Crystal record: GaSbTe3 (R3m)

This crystal was built from BiSbTe3 (R3m; itself made from Sb2Te3 by substitution) by replacing Bi by Ga.

The geometry is from PBE+D3(BJ) (VASP, 450 eV cutoff) under symmetry constraints.

Computing times, on virtual CPUs of a shared server
Method | k-points | One run
PBE+D3(BJ) (VASP) | 10×10×10 | 2.9 min on 1 CPU
TPSS (VASP) | 10×10×10 | 11 min on 1 CPU
One run is the wall time to compute the 5-atom cell from scratch, at fixed geometry with those k-points, plus any analysis of its bands, orbitals and charges, which differs between methods.

The density of states is a broadened average over interpolated bands, and can be 20% or more from the value at the Fermi level itself.

The crystal is trigonal, R3m (No. 160, hexagonal axes), with a = 4.125 Å, c = 29.097 Å. Its sites are Sb 3a (0, 0, 0.3971); Te 3a (0, 0, 0.7922), 3a (0, 0, 0.2170), 3a (0, 0, 0.9949); Ga 3a (0, 0, 0.5988).

Formation energy (eV/atom): PBE+D3(BJ) gives −0.145
Volume per atom (Å³): PBE+D3(BJ) gives 28.58
Density of states at E_F (states/eV per atom): PBE+D3(BJ) gives 0.33

It has no band gap in PBE+D3(BJ), and the states at the Fermi level are mainly Te p.

At 0 K, local-orbital LDA in the program CP2K finds almost no stiffness against one strain.